Computed properties of MgMn3S4 (P-4m2)

This crystal was built from MgMn3Te4 (P-4m2) by replacing Te by S.

How was it computed?
The geometry is from PBEsol (VASP, 500 eV cutoff) under symmetry constraints. Single-point runs followed with the hybrid HSE06 (VASP). Values from the machine-learned potential SevenNet-0 follow a separate relaxation.

Computing times, on virtual CPUs of a shared server
Method | k-points | One run
PBEsol (VASP) | 5×5×2 | not given
r2SCAN (GPAW) | 5×5×2 | 30 min on 8 CPUs
HSE06 (VASP) | 3×3×1 | not given
SevenNet-0 | n/a | under 1 s on 1 CPU
One run is the wall time to compute the 16-atom cell from scratch, at fixed geometry with those k-points, plus any analysis of its bands, orbitals and charges, which differs between methods.

The formation energy's elemental references include antiferromagnetic fcc Mn and the S8 molecule. Bulk MgMn3S4 was computed with one antiparallel order, which can lower its symmetry. At its relaxed geometry under PBEsol, the parallel order ends about 390 meV per magnetic atom higher, and no other order was tried.

Where are the atoms?
{"space_group": "P-4m2 (No. 115)", "abc_angstrom": [3.839, 3.839, 10.927], "angles": [90, 90, 90], "sites": [["Mg", "1a", 0, 0, 0], ["Mn", "2f", 0.5, 0.5, 0.258], ["Mn", "1d", 0, 0, 0.5], ["S", "2g", 0.5, 0, 0.3791], ["S", "2g", 0, 0.5, 0.136]]}

Mg has 4 S at 2.43 Å; Mn has 4 S at 2.33 to 2.34 Å.

What is known of its stability?
At 0 K, SevenNet-0 finds no imaginary vibration in a supercell of 64 atoms.

What does the calculation predict?
Property | Method and value
Band gap (eV) | PBEsol gives 1.02, HSE06 gives 3.27
Formation energy (eV/atom) | PBEsol gives −0.762, SevenNet-0 gives −0.758
Volume per atom (Å³) | PBEsol gives 20.13, SevenNet-0 gives 22.46
Bulk modulus (GPa) | SevenNet-0 gives 55
Harmonic-mean electron mass (m_e) | PBEsol gives 1.757
Harmonic-mean hole mass (m_e) | PBEsol gives 2.06

In PBEsol the gap is indirect; the valence edge is mainly Mn d and S p; the conduction edge is mainly Mn d.